Relaxed structures: WMo2VTe8

One point defect at a time was put into WMo2VTe8: V-on-Te antisite (site 1 of 4); Mo interstitial; H interstitial. The perfect cell has 36 atoms. Its lattice was held, and the atoms relaxed.

WMo2VTe8 (P-6m2), spin-polarized, relaxed in r2SCAN+rVV10:
{"group": "P-6m2", "cell": {"a": 3.556, "c": 28.265}, "sites": [["Mo", "2i", "2/3", "1/3", 0.2494], ["Te", "2g", 0, 0, 0.186], ["Te", "2g", 0, 0, 0.3127], ["Te", "2i", "2/3", "1/3", 0.0618], ["Te", "2i", "2/3", "1/3", 0.4365], ["V", "1a", 0, 0, 0], ["W", "1b", 0, 0, 0.5]]}

WMo2VTe8 (P-6m2), spin-polarized, relaxed in rVV10:
{"group": "P-6m2", "cell": {"a": 3.61, "c": 28.316}, "sites": [["Mo", "2i", "2/3", "1/3", 0.2494], ["Te", "2g", 0, 0, 0.1851], ["Te", "2g", 0, 0, 0.3136], ["Te", "2i", "2/3", "1/3", 0.0625], ["Te", "2i", "2/3", "1/3", 0.4355], ["V", "1a", 0, 0, 0], ["W", "1b", 0, 0, 0.5]]}

A neutral V-on-Te antisite (site 1 of 4) in WMo2VTe8 (P-6m2), 36-atom cell, spin-polarized, relaxed in r2SCAN+rVV10:
{"group": "P31m", "cell": {"a": 6.159, "c": 28.265}, "sites": [["Mo", "3c", 0, 0.3332, 0.7506], ["Mo", "3c", 0, 0.3823, 0.2485], ["Te", "1a", 0, 0, 0.2999], ["Te", "1a", 0, 0, 0.6873], ["Te", "1a", 0, 0, 0.8141], ["Te", "2b", "1/3", "2/3", 0.1805], ["Te", "2b", "1/3", "2/3", 0.3163], ["Te", "2b", "1/3", "2/3", 0.6874], ["Te", "2b", "1/3", "2/3", 0.814], ["Te", "3c", 0, 0.3304, 0.061], ["Te", "3c", 0, 0.332, 0.4369], ["Te", "3c", 0, 0.3339, 0.5638], ["Te", "3c", 0, 0.3347, 0.9377], ["V", "1a", 0, 0, 0.2074], ["V", "1a", 0, 0, 0.9985], ["V", "2b", "1/3", "2/3", 0.9998], ["W", "1a", 0, 0, 0.5006], ["W", "2b", "1/3", "2/3", 0.5002]]}

A neutral V-on-Te antisite (site 1 of 4) in WMo2VTe8 (P-6m2), 36-atom cell, spin-polarized, relaxed in rVV10 (doubtful):
{"group": "P31m", "cell": {"a": 6.253, "c": 28.316}, "sites": [["Mo", "3c", 0, 0.3049, 0.2448], ["Mo", "3c", 0, 0.3332, 0.752], ["Te", "1a", 0, 0, 0.3153], ["Te", "1a", 0, 0, 0.6877], ["Te", "1a", 0, 0, 0.8164], ["Te", "2b", "1/3", "2/3", 0.1816], ["Te", "2b", "1/3", "2/3", 0.3081], ["Te", "2b", "1/3", "2/3", 0.6877], ["Te", "2b", "1/3", "2/3", 0.8163], ["Te", "3c", 0, 0.3285, 0.0648], ["Te", "3c", 0, 0.333, 0.5638], ["Te", "3c", 0, 0.3341, 0.4347], ["Te", "3c", 0, 0.3348, 0.9402], ["V", "1a", 0, 0, 0.0012], ["V", "1a", 0, 0, 0.188], ["V", "2b", "1/3", "2/3", 0.003], ["W", "1a", 0, 0, 0.499], ["W", "2b", "1/3", "2/3", 0.4993]]}

A neutral Mo interstitial in WMo2VTe8 (P-6m2), 36-atom cell, spin-polarized, relaxed in r2SCAN+rVV10:
{"group": "P-62m", "cell": {"a": 6.159, "c": 28.265}, "sites": [["Mo", "1a", 0, 0, 0], ["Mo", "6i", 0, 0.6668, 0.2523], ["Te", "6i", 0, 0.3334, 0.3156], ["Te", "6i", 0, 0.3336, 0.1891], ["Te", "6i", 0, "2/3", 0.4366], ["Te", "6i", 0, 0.6745, 0.0666], ["V", "3f", 0, 0.3943, 0], ["W", "3g", 0, 0.3333, 0.5]]}

A neutral Mo interstitial in WMo2VTe8 (P-6m2), 36-atom cell, spin-polarized, relaxed in rVV10:
{"group": "P-62m", "cell": {"a": 6.253, "c": 28.316}, "sites": [["Mo", "1a", 0, 0, 0], ["Mo", "6i", 0, 0.6668, 0.2521], ["Te", "6i", 0, 0.3334, 0.3162], ["Te", "6i", 0, 0.3337, 0.1879], ["Te", "6i", 0, 0.6667, 0.4356], ["Te", "6i", 0, 0.6743, 0.0676], ["V", "3f", 0, 0.395, 0], ["W", "3g", 0, 0.3333, 0.5]]}

A neutral H interstitial in WMo2VTe8 (P-6m2), 36-atom cell, spin-polarized, relaxed in r2SCAN+rVV10:
{"group": "P-62m", "cell": {"a": 6.159, "c": 28.265}, "sites": [["H", "1a", 0, 0, 0], ["Mo", "6i", 0, 0.6666, 0.2494], ["Te", "6i", 0, 0.333, 0.1861], ["Te", "6i", 0, 0.3333, 0.3127], ["Te", "6i", 0, 0.6548, 0.0623], ["Te", "6i", 0, 0.6667, 0.4365], ["V", "3f", 0, 0.3151, 0], ["W", "3g", 0, 0.3333, 0.5]]}

A neutral H interstitial in WMo2VTe8 (P-6m2), 36-atom cell, spin-polarized, relaxed in rVV10:
{"group": "P-62m", "cell": {"a": 6.253, "c": 28.316}, "sites": [["H", "1a", 0, 0, 0], ["Mo", "6i", 0, 0.6665, 0.2494], ["Te", "6i", 0, 0.3329, 0.1851], ["Te", "6i", 0, 0.3332, 0.3137], ["Te", "6i", 0, 0.6538, 0.0631], ["Te", "6i", 0, 0.6667, 0.4355], ["V", "3f", 0, 0.3116, 0], ["W", "3g", 0, 0.3333, 0.5]]}
